Relaxed structures: InGaC3N6

In InGaC3N6, every Ga atom was replaced by Al, Sc or Bi. Each began in the structure of InGaC3N6, and the atoms and the lattice relaxed within its symmetry.

AlInC3N6 (R3c), held on the lattice of InGaC3N6, relaxed in PBEsol:
{"group": "R3c", "cell": {"a": 5.853, "c": 28.302}, "sites": [["Al", "6a", 0, 0, 0.335], ["C", "18b", 0.0426, 0.3519, 0.417], ["In", "6a", 0, 0, 0.1626], ["N", "18b", 0.0246, 0.417, 0.0417], ["N", "18b", 0.0328, 0.4057, 0.4588]]}
